Relaxed structures: FeCo2Se4

Films of FeCo2Se4 with (001) faces were cut to different thicknesses. Each has the bulk's composition, and bare surfaces. Indices refer to the conventional cell of the ordered crystal (C2/m). The in-plane lattice was held at the bulk's, and all atoms relaxed.

FeCo2Se4 (C2/m), spin-polarized, relaxed in PBEsol (GPAW):
{"group": "C2/m", "cell": {"a": 11.599, "b": 3.512, "c": 6.069, "beta": 119.37}, "sites": [["Co", "4i", 0.2371, 0.5, 0.7183], ["Fe", "2a", 0, 0, 0], ["Se", "4i", 0.1202, 0, 0.4529], ["Se", "4i", 0.1335, 0.5, 0.9747]]}

The (001) surface of FeCo2Se4 (C2/m), 5.3 Å film, spin-polarized, relaxed in PBEsol (GPAW):
7
Lattice="6.0589 0.0017 0 -1.0185 3.3605 0 0 0 17.7808" pbc="T T F"
Se 1.32 2.235 6.699
Se 4.002 1.213 7.884
Co 0.028 1.843 8.463
Fe 2.189 2.498 8.89
Co 4.35 3.153 9.318
Se 1.394 0.422 9.897
Se 3.057 2.761 11.082
